Relaxed structures: SnO2

Biaxial strain was applied to SnO2 in the (001) plane. Positive strain is tensile. The atoms and the rest of the lattice relaxed, so that the only stress is the imposed one.

SnO2 (P42/mnm), -3% biaxial strain in the (001) plane, relaxed in PBE (Quantum ESPRESSO):
{"group": "P4_2/mnm", "cell": {"a": 4.676, "c": 3.312}, "sites": [["O", "4f", 0.1929, 0.8071, 0.5], ["Sn", "2a", 0, 0, 0]]}

SnO2 (P42/mnm), -1.5% biaxial strain in the (001) plane, relaxed in PBE (Quantum ESPRESSO):
{"group": "P4_2/mnm", "cell": {"a": 4.748, "c": 3.272}, "sites": [["O", "4f", 0.1933, 0.8067, 0.5], ["Sn", "2a", 0, 0, 0]]}

SnO2 (P42/mnm), +1.5% biaxial strain in the (001) plane, relaxed in PBE (Quantum ESPRESSO):
{"group": "P4_2/mnm", "cell": {"a": 4.893, "c": 3.207}, "sites": [["O", "4f", 0.193, 0.807, 0.5], ["Sn", "2a", 0, 0, 0]]}

SnO2 (P42/mnm), +3% biaxial strain in the (001) plane, relaxed in PBE (Quantum ESPRESSO):
{"group": "P4_2/mnm", "cell": {"a": 4.965, "c": 3.18}, "sites": [["O", "4f", 0.1922, 0.8078, 0.5], ["Sn", "2a", 0, 0, 0]]}

SnO2 (P42/mnm), +3% biaxial strain in the (001) plane, other dimensions held, relaxed in PBE (Quantum ESPRESSO):
{"group": "P4_2/mnm", "cell": {"a": 4.965, "c": 3.237}, "sites": [["O", "4f", 0.1915, 0.8085, 0.5], ["Sn", "2a", 0, 0, 0]]}
